Relaxed structures: In2Ga2AlP5

Hydrostatic pressure was applied to In2Ga2AlP5. The atoms and the lattice relaxed at each pressure.

In2Ga2AlP5 (R3m), relaxed in PBE (Quantum ESPRESSO):
{"group": "R3m", "cell": {"a": 4.023, "c": 49.417}, "sites": [["Al", "3a", 0, 0, 0.0015], ["Ga", "3a", 0, 0, 0.2001], ["Ga", "3a", 0, 0, 0.3983], ["In", "3a", 0, 0, 0.6012], ["In", "3a", 0, 0, 0.7994], ["P", "3a", 0, 0, 0.0498], ["P", "3a", 0, 0, 0.2482], ["P", "3a", 0, 0, 0.4464], ["P", "3a", 0, 0, 0.6535], ["P", "3a", 0, 0, 0.8516]]}

In2Ga2AlP5 (R3m), relaxed in SCAN (VASP):
{"group": "R3m", "cell": {"a": 3.98, "c": 48.868}, "sites": [["Al", "3a", 0, 0, 0.9986], ["Ga", "3a", 0, 0, 0.6014], ["Ga", "3a", 0, 0, 0.7998], ["In", "3a", 0, 0, 0.2006], ["In", "3a", 0, 0, 0.399], ["P", "3a", 0, 0, 0.1485], ["P", "3a", 0, 0, 0.3469], ["P", "3a", 0, 0, 0.5533], ["P", "3a", 0, 0, 0.7517], ["P", "3a", 0, 0, 0.9501]]}

In2Ga2AlP5 (R3m), relaxed in PBE+D3(BJ) (CP2K):
{"group": "R3m", "cell": {"a": 3.985, "c": 48.998}, "sites": [["Al", "3a", 0, 0, 0.0017], ["Ga", "3a", 0, 0, 0.1998], ["Ga", "3a", 0, 0, 0.3984], ["In", "3a", 0, 0, 0.6013], ["In", "3a", 0, 0, 0.7995], ["P", "3a", 0, 0, 0.0499], ["P", "3a", 0, 0, 0.248], ["P", "3a", 0, 0, 0.4464], ["P", "3a", 0, 0, 0.6536], ["P", "3a", 0, 0, 0.8515]]}

In2Ga2AlP5 (R3m), at 0.5 GPa, relaxed in PBE (Quantum ESPRESSO):
{"group": "R3m", "cell": {"a": 4.013, "c": 49.305}, "sites": [["Al", "3a", 0, 0, 0.9985], ["Ga", "3a", 0, 0, 0.6017], ["Ga", "3a", 0, 0, 0.7999], ["In", "3a", 0, 0, 0.2006], ["In", "3a", 0, 0, 0.3988], ["P", "3a", 0, 0, 0.1484], ["P", "3a", 0, 0, 0.3465], ["P", "3a", 0, 0, 0.5536], ["P", "3a", 0, 0, 0.7518], ["P", "3a", 0, 0, 0.9502]]}

In2Ga2AlP5 (R3m), at 0.5 GPa, relaxed in SCAN (VASP):
{"group": "R3m", "cell": {"a": 3.972, "c": 48.768}, "sites": [["Al", "3a", 0, 0, 0.0014], ["Ga", "3a", 0, 0, 0.2001], ["Ga", "3a", 0, 0, 0.3986], ["In", "3a", 0, 0, 0.601], ["In", "3a", 0, 0, 0.7994], ["P", "3a", 0, 0, 0.0499], ["P", "3a", 0, 0, 0.2482], ["P", "3a", 0, 0, 0.4467], ["P", "3a", 0, 0, 0.6531], ["P", "3a", 0, 0, 0.8515]]}

In2Ga2AlP5 (R3m), at 0.5 GPa, relaxed in PBE+D3(BJ) (CP2K):
{"group": "R3m", "cell": {"a": 3.976, "c": 48.897}, "sites": [["Al", "3a", 0, 0, 0.0016], ["Ga", "3a", 0, 0, 0.1998], ["Ga", "3a", 0, 0, 0.3984], ["In", "3a", 0, 0, 0.6013], ["In", "3a", 0, 0, 0.7995], ["P", "3a", 0, 0, 0.0499], ["P", "3a", 0, 0, 0.248], ["P", "3a", 0, 0, 0.4464], ["P", "3a", 0, 0, 0.6536], ["P", "3a", 0, 0, 0.8515]]}

In2Ga2AlP5 (R3m), at 1 GPa, relaxed in PBE (Quantum ESPRESSO):
{"group": "R3m", "cell": {"a": 4.003, "c": 49.197}, "sites": [["Al", "3a", 0, 0, 0.0015], ["Ga", "3a", 0, 0, 0.2], ["Ga", "3a", 0, 0, 0.3983], ["In", "3a", 0, 0, 0.6013], ["In", "3a", 0, 0, 0.7994], ["P", "3a", 0, 0, 0.0498], ["P", "3a", 0, 0, 0.2482], ["P", "3a", 0, 0, 0.4464], ["P", "3a", 0, 0, 0.6535], ["P", "3a", 0, 0, 0.8516]]}

In2Ga2AlP5 (R3m), at 1 GPa, relaxed in SCAN (VASP):
{"group": "R3m", "cell": {"a": 3.963, "c": 48.667}, "sites": [["Al", "3a", 0, 0, 0.9986], ["Ga", "3a", 0, 0, 0.6014], ["Ga", "3a", 0, 0, 0.7999], ["In", "3a", 0, 0, 0.2005], ["In", "3a", 0, 0, 0.399], ["P", "3a", 0, 0, 0.1485], ["P", "3a", 0, 0, 0.3468], ["P", "3a", 0, 0, 0.5533], ["P", "3a", 0, 0, 0.7518], ["P", "3a", 0, 0, 0.9501]]}

In2Ga2AlP5 (R3m), at 1 GPa, relaxed in PBE+D3(BJ) (CP2K):
{"group": "R3m", "cell": {"a": 3.967, "c": 48.799}, "sites": [["Al", "3a", 0, 0, 0.9984], ["Ga", "3a", 0, 0, 0.6016], ["Ga", "3a", 0, 0, 0.8002], ["In", "3a", 0, 0, 0.2005], ["In", "3a", 0, 0, 0.3986], ["P", "3a", 0, 0, 0.1485], ["P", "3a", 0, 0, 0.3464], ["P", "3a", 0, 0, 0.5536], ["P", "3a", 0, 0, 0.752], ["P", "3a", 0, 0, 0.9501]]}

In2Ga2AlP5 (R3m), at 1.5 GPa, relaxed in PBE (Quantum ESPRESSO):
{"group": "R3m", "cell": {"a": 3.994, "c": 49.093}, "sites": [["Al", "3a", 0, 0, 0.0015], ["Ga", "3a", 0, 0, 0.2], ["Ga", "3a", 0, 0, 0.3983], ["In", "3a", 0, 0, 0.6013], ["In", "3a", 0, 0, 0.7995], ["P", "3a", 0, 0, 0.0498], ["P", "3a", 0, 0, 0.2482], ["P", "3a", 0, 0, 0.4464], ["P", "3a", 0, 0, 0.6535], ["P", "3a", 0, 0, 0.8516]]}

In2Ga2AlP5 (R3m), at 1.5 GPa, relaxed in SCAN (VASP):
{"group": "R3m", "cell": {"a": 3.955, "c": 48.575}, "sites": [["Al", "3a", 0, 0, 0.0014], ["Ga", "3a", 0, 0, 0.2001], ["Ga", "3a", 0, 0, 0.3985], ["In", "3a", 0, 0, 0.601], ["In", "3a", 0, 0, 0.7995], ["P", "3a", 0, 0, 0.0499], ["P", "3a", 0, 0, 0.2482], ["P", "3a", 0, 0, 0.4466], ["P", "3a", 0, 0, 0.6532], ["P", "3a", 0, 0, 0.8515]]}

In2Ga2AlP5 (R3m), at 1.5 GPa, relaxed in PBE+D3(BJ) (CP2K):
{"group": "R3m", "cell": {"a": 3.959, "c": 48.705}, "sites": [["Al", "3a", 0, 0, 0.9984], ["Ga", "3a", 0, 0, 0.6016], ["Ga", "3a", 0, 0, 0.8002], ["In", "3a", 0, 0, 0.2005], ["In", "3a", 0, 0, 0.3986], ["P", "3a", 0, 0, 0.1485], ["P", "3a", 0, 0, 0.3464], ["P", "3a", 0, 0, 0.5536], ["P", "3a", 0, 0, 0.752], ["P", "3a", 0, 0, 0.9501]]}
